Relaxed structures: TaWS2Se2

One point defect at a time was put into TaWS2Se2: Se vacancy; W vacancy; Li interstitial. The perfect cell has 24 atoms. Its lattice was held, and the atoms relaxed.

A neutral Li interstitial in TaWS2Se2 (P-6m2), 24-atom cell, relaxed in PBE+D3(BJ) (GPAW):
{"group": "P3m1", "cell": {"a": 6.563, "c": 12.4}, "sites": [["Li", "1a", 0, 0, 0.256], ["S", "1c", "2/3", "1/3", 0.128], ["S", "1c", "2/3", "1/3", 0.8791], ["S", "3d", 0.1666, 0.3332, 0.8799], ["S", "3d", 0.1683, 0.3366, 0.1264], ["Se", "1b", "1/3", "2/3", 0.3741], ["Se", "1b", "1/3", "2/3", 0.6593], ["Se", "3d", 0.3337, 0.1669, 0.6552], ["Se", "3d", 0.3399, 0.17, 0.3787], ["Ta", "1a", 0, 0, 0.517], ["Ta", "3d", 0.0078, 0.5039, 0.5178], ["W", "1a", 0, 0, 0.003], ["W", "3d", 0.5011, 0.0022, 0.0033]]}
